Relaxed structures from a DFT study of Cr on Ga's site in Ga2O3 (C2/m)

They can include metastable forms and reference structures, such as a clean host or a free molecule. Learned potentials proposed many of the starting structures, and made any amorphous part.

A periodic cell (CrGa31O48, charge +3), relaxed in HSE06:
80
Lattice="7.5168 1.5199 -5.6385 -6.1282 7.5993 -0.0024 4.7396 7.5993 5.6432" pbc="T T T"
O 3.485 6.115 -5.276
Ga 5.358 6 -4.671
Ga 5.298 3.022 -4.594
O 1.163 7.605 -4.534
O 7.224 3.034 -4.289
Ga 8.213 4.553 -3.976
Ga 2.119 6.04 -4.02
Ga 2.1 9.151 -3.983
O 4.969 4.564 -3.461
O 5.065 7.746 -3.458
O 4.998 1.492 -3.438
O 2.553 6.121 -2.252
O 2.57 3.042 -2.205
O 8.641 7.606 -2.219
O 2.554 9.118 -2.229
O 2.557 12.149 -2.21
Ga 5.422 4.552 -1.689
Ga -0.649 6.086 -1.663
Ga -0.694 9.111 -1.661
Ga 5.355 13.636 -1.654
Ga 5.439 7.607 -1.572
Ga 5.437 10.62 -1.544
O 0.314 4.56 -1.358
O 6.395 6.079 -1.402
O 0.322 7.61 -1.404
O 6.429 9.115 -1.377
O 0.272 10.637 -1.367
O 6.399 12.152 -1.399
Ga 2.208 1.543 -1.059
Ga 2.215 4.588 -1.094
Ga 8.301 6.069 -1.051
Ga 2.211 7.615 -1.05
Ga 8.323 9.114 -1.042
Ga 2.179 10.648 -1.043
O 4.077 4.574 -0.383
O 10.18 9.117 -0.354
O 4.046 13.677 -0.357
O -1.984 6.119 -0.316
O 4.074 7.606 -0.344
O -2.018 9.069 -0.307
O 4.058 10.631 -0.346
O 2.034 6.087 0.346
O 8.159 10.654 0.348
O 2.072 2.987 0.393
O -3.958 7.583 0.442
O 8.122 7.59 0.363
O 2.025 9.106 0.356
O 2.013 12.156 0.366
Ga -2.188 10.711 0.958
Ga 3.845 15.191 1.022
Ga 3.912 6.097 1.054
Cr -2.164 7.594 1.113
Ga 3.913 9.128 1.081
Ga 3.902 12.16 1.064
O -0.371 7.593 1.284
O -0.299 4.559 1.373
O 5.804 6.081 1.417
O 5.826 9.124 1.377
O -0.333 10.63 1.384
O 5.836 12.157 1.352
Ga 0.725 6.047 1.649
Ga 0.705 9.147 1.639
Ga 6.798 7.6 1.684
Ga 6.826 10.636 1.661
Ga 0.672 12.161 1.655
O 3.583 4.563 2.209
O 3.586 7.59 2.236
O -2.462 8.943 2.197
O 3.57 10.645 2.218
O 3.623 13.699 2.211
O 1.125 9.093 3.404
O 1.111 12.166 3.441
O 1.104 15.179 3.479
Ga 3.991 7.647 4.005
Ga 4.072 10.641 3.975
O 5.043 9.112 4.3
O -1.155 13.676 4.505
Ga 0.816 10.613 4.563
Ga 0.904 13.655 4.61
O 2.703 10.63 5.244

A periodic cell (CrGa31O48, charge +2, net moment 1 μB), relaxed in HSE06:
80
Lattice="7.5168 1.5199 -5.6385 -6.1282 7.5993 -0.0024 4.7396 7.5993 5.6432" pbc="T T T"
O 3.449 6.12 -5.276
Ga 5.33 6.009 -4.689
Ga 5.301 3.018 -4.598
O 7.219 3.037 -4.28
O 1.097 7.605 -4.28
Ga 8.203 4.556 -3.978
Ga 2.08 6.081 -3.994
Ga 2.049 9.121 -3.948
O 4.968 4.571 -3.468
O 4.952 1.512 -3.429
O 5.049 7.751 -3.447
O 2.563 3.05 -2.204
O 2.574 6.107 -2.224
O 8.645 7.604 -2.226
O 2.57 9.131 -2.201
O 2.553 12.149 -2.214
Ga 5.421 4.557 -1.693
Ga -0.689 6.086 -1.66
Ga -0.703 9.109 -1.664
Ga 5.448 7.606 -1.562
Ga 5.441 10.624 -1.563
O 0.298 4.566 -1.357
O 6.411 6.079 -1.418
O 0.296 7.602 -1.364
O 6.438 9.116 -1.379
O 0.269 10.636 -1.373
O 6.409 12.15 -1.408
Ga 2.204 1.546 -1.067
Ga 2.209 4.59 -1.08
Ga 2.204 7.61 -1.052
Ga 8.331 6.072 -1.048
Ga 8.35 9.105 -1.038
Ga 2.184 10.646 -1.038
O 4.083 4.568 -0.383
O 10.214 9.117 -0.358
O 4.082 13.676 -0.362
O -2.024 6.119 -0.308
O 4.078 7.605 -0.344
O -2.028 9.074 -0.304
O 4.073 10.629 -0.345
O 8.165 10.649 0.343
O 2.058 2.999 0.384
O 2.031 6.087 0.356
O 8.158 7.59 0.359
O 2.02 9.107 0.36
O 2.024 12.15 0.355
O -3.985 7.596 0.462
Ga -2.192 10.706 0.97
Ga 3.915 15.19 1.048
Ga 3.921 6.095 1.071
Cr -2.213 7.598 1.105
Ga 3.921 9.122 1.078
Ga 3.917 12.165 1.06
O -0.392 7.59 1.293
O -0.315 4.562 1.368
O 5.835 6.085 1.371
O 5.845 9.118 1.378
O -0.324 10.629 1.379
O 5.841 12.16 1.363
Ga 0.706 6.053 1.644
Ga 0.693 9.133 1.637
Ga 6.833 7.599 1.683
Ga 6.833 10.642 1.658
Ga 0.686 12.159 1.651
O 3.577 4.548 2.198
O 3.578 7.602 2.221
O -2.467 8.958 2.193
O 3.583 10.641 2.209
O 3.575 13.679 2.218
O 1.123 9.084 3.401
O 1.157 12.141 3.427
O 1.15 15.194 3.475
Ga 4.047 7.598 3.992
Ga 4.069 10.635 3.969
Ga -2.099 12.162 3.977
O 5.047 9.111 4.292
O -1.093 13.675 4.281
Ga 0.813 10.608 4.557
Ga 0.808 13.643 4.566
O 2.699 10.631 5.241

A periodic cell (CrGa31O48, charge +3, net moment 2 μB), relaxed in DD-RSH-CAM:
80
Lattice="7.5168 1.5199 -5.6385 -6.1282 7.5993 -0.0024 4.7396 7.5993 5.6432" pbc="T T T"
O 3.498 6.134 -5.246
Ga 5.369 5.943 -4.715
Ga 5.297 2.999 -4.591
O 1.162 7.6 -4.559
O 7.225 3.031 -4.304
Ga 8.201 4.55 -3.983
Ga 2.091 6.068 -4.013
Ga 2.064 9.125 -3.991
O 5.01 4.544 -3.469
O 5.029 1.483 -3.443
O 5.101 7.681 -3.374
O 2.519 3.046 -2.215
O 2.523 6.117 -2.236
O 8.606 7.593 -2.2
O 2.529 9.095 -2.232
O 2.527 12.146 -2.214
Ga 5.422 4.536 -1.683
Ga -0.637 6.09 -1.663
Ga -0.664 9.114 -1.675
Ga 5.423 10.613 -1.624
Ga 5.348 13.601 -1.643
O 6.403 6.053 -1.373
O 0.314 7.609 -1.38
Ga 5.484 7.587 -1.437
O 6.419 9.116 -1.379
O 0.285 10.634 -1.374
O 6.392 12.138 -1.388
O 0.306 4.566 -1.343
Ga 2.182 1.562 -1.071
Ga 2.213 4.581 -1.07
Ga 8.309 6.054 -1.045
Ga 2.197 7.607 -1.037
Ga 8.319 9.111 -1.044
Ga 2.192 10.636 -1.045
O 4.076 4.563 -0.385
O -2.026 9.083 -0.364
O 10.172 9.118 -0.362
O 4.067 10.625 -0.383
O 4.046 13.672 -0.363
O -1.979 6.135 -0.309
O 4.064 7.6 -0.315
O 2.065 3.016 0.383
O 2.041 6.084 0.373
O 8.139 7.589 0.385
O 2.036 9.107 0.364
O 8.168 10.651 0.352
O 2.034 12.153 0.375
O -3.974 7.582 0.455
Cr -2.162 7.714 0.99
Ga -2.188 10.718 1
Ga 3.873 15.18 1.025
Ga 3.912 6.098 1.068
Ga 3.919 9.131 1.072
Ga 3.917 12.158 1.052
O -0.349 7.582 1.321
O 5.843 12.166 1.339
O -0.314 4.565 1.382
O 5.816 6.086 1.409
O 5.837 9.117 1.366
O -0.309 10.64 1.361
Ga 0.686 9.132 1.63
Ga 6.814 10.641 1.643
Ga 0.677 12.165 1.65
Ga 0.709 6.062 1.659
Ga 6.808 7.599 1.696
O -2.439 9.041 2.143
O 3.622 4.577 2.223
O 3.62 7.594 2.241
O 3.616 10.647 2.201
O 3.649 13.689 2.212
O 1.098 9.091 3.404
O 1.057 12.175 3.457
O 1.05 15.173 3.499
Ga 3.966 7.685 4.007
Ga 4.076 10.658 3.961
O 5.025 9.128 4.301
O -1.164 13.68 4.466
Ga 0.8 10.599 4.551
Ga 0.926 13.655 4.64
O 2.69 10.633 5.211

A periodic cell (CrGa31O48, charge +2, net moment 1 μB), relaxed in DD-RSH-CAM:
80
Lattice="7.5168 1.5199 -5.6385 -6.1282 7.5993 -0.0024 4.7396 7.5993 5.6432" pbc="T T T"
O 3.461 6.117 -5.254
Ga 5.345 5.957 -4.745
Ga 5.31 3.004 -4.609
O 7.225 3.037 -4.291
O 1.1 7.598 -4.285
Ga 8.194 4.559 -3.982
Ga 2.073 6.075 -3.987
Ga 2.045 9.119 -3.958
O 5.009 4.556 -3.48
O 4.988 1.506 -3.443
O 5.079 7.72 -3.363
O 2.515 3.053 -2.207
O 2.532 6.108 -2.21
O 8.618 7.593 -2.21
O 2.538 9.115 -2.201
O 2.519 12.148 -2.214
Ga 5.423 4.554 -1.7
Ga -0.692 6.086 -1.663
Ga -0.685 9.115 -1.682
Ga 5.432 10.624 -1.614
O 6.419 6.062 -1.388
O 0.278 7.602 -1.354
Ga 5.502 7.595 -1.41
O 6.434 9.126 -1.363
O 0.27 10.638 -1.378
O 6.4 12.145 -1.403
O 0.281 4.567 -1.349
Ga 2.185 1.553 -1.065
Ga 2.196 4.587 -1.07
Ga 8.344 6.063 -1.04
Ga 2.183 7.609 -1.036
Ga 8.354 9.108 -1.04
Ga 2.185 10.642 -1.04
O 4.077 4.576 -0.389
O 10.213 9.112 -0.366
O 4.073 10.621 -0.373
O 4.084 13.675 -0.373
O -2.031 6.117 -0.311
O 4.063 7.6 -0.321
O -2.037 9.095 -0.343
O 8.174 10.646 0.347
O 2.057 3.023 0.385
O 2.029 6.085 0.371
O 8.161 7.591 0.368
O 2.024 9.107 0.368
O 2.04 12.148 0.362
O -4.009 7.588 0.46
Cr -2.2 7.702 1.009
Ga -2.189 10.717 0.975
Ga 3.929 12.163 1.042
Ga 3.924 15.181 1.041
Ga 3.917 6.097 1.083
Ga 3.918 9.122 1.078
O -0.369 7.579 1.334
O -0.328 4.567 1.374
O 5.841 6.09 1.362
O 5.851 9.108 1.368
O -0.311 10.638 1.358
O 5.848 12.156 1.351
Ga 0.676 9.122 1.632
Ga 6.828 10.638 1.645
Ga 0.689 12.162 1.647
Ga 0.693 6.063 1.654
Ga 6.84 7.596 1.698
O 3.61 4.557 2.197
O 3.608 7.607 2.228
O -2.45 9.022 2.154
O 3.621 10.643 2.193
O 3.61 13.672 2.209
O 1.091 9.088 3.402
O 1.115 12.143 3.436
O 1.123 15.197 3.486
Ga 4.055 7.595 3.997
Ga 4.079 10.634 3.953
Ga -2.086 12.161 3.979
O 5.038 9.114 4.291
O -1.096 13.673 4.291
Ga 0.795 10.6 4.551
Ga 0.801 13.649 4.584
O 2.697 10.621 5.214
